Crystal record: PdPtS2 (I4122)

This crystal was derived from PtS (P42/mmc) by replacing 50% of the Pt by Pd in an ordered pattern.

The geometry is from r2SCAN (VASP, 450 eV cutoff) under symmetry constraints. Single-point runs followed with LDA (GPAW). Values from PBEsol (VASP) and the machine-learned potential MACE-MPA-0 follow a separate relaxation.

Computing times, on virtual CPUs of a shared Intel Xeon server
Method | k-points | One run
r2SCAN (VASP) | 5×5×5 | not given
PBEsol (VASP) | 5×5×5 | not given
LDA (GPAW) | 5×5×5 | 96 s on 2 CPUs
r2SCAN+rVV10 (VASP) | 5×5×5 | not given
PBE0 (PySCF) | 3×3×3 | not given
MACE-MPA-0 | n/a | under 1 s on 1 CPU
One run is the wall time to compute the 8-atom cell from scratch, at fixed geometry with those k-points, plus any analysis of its bands, orbitals and charges, which differs between methods.

Spin-orbit coupling is left out of the properties listed below, though the crystal holds Pt. The formation energy's elemental references include the S8 molecule.

data_PdPtS2
_symmetry_space_group_name_H-M 'I4122'
_symmetry_Int_Tables_number 98
_cell_length_a 4.942
_cell_length_b 4.942
_cell_length_c 12.288
_cell_angle_alpha 90
_cell_angle_beta 90
_cell_angle_gamma 90
loop_
_atom_site_label
_atom_site_fract_x
_atom_site_fract_y
_atom_site_fract_z
S1 0.2515 0.25 0.125
Pd1 0 0 0
Pt1 0 0 0.5

Pd has 4 S at 2.33 Å; Pt has 4 S at 2.32 Å.

Property | Method and value
Band gap (eV) | r2SCAN gives 0.16, PBEsol gives 0.00, LDA gives 0.00
Formation energy (eV/atom) | r2SCAN gives −0.512, PBEsol gives −0.434, MACE-MPA-0 gives −0.431
Volume per atom (Å³) | r2SCAN gives 18.75, PBEsol gives 18.34, MACE-MPA-0 gives 19.20
Bulk modulus (GPa) | r2SCAN gives 127, PBEsol gives 130, MACE-MPA-0 gives 108
Shear modulus (GPa) | r2SCAN gives 28, PBEsol gives 26, MACE-MPA-0 gives 26

The r2SCAN gap is so narrow that the bands may be crossed or inverted. Local-orbital vdW-DF2 in the program SIESTA disagrees on the volume per atom, giving 21.20 Å³.

At 0 K, PBEsol finds no imaginary vibration at the zone centre.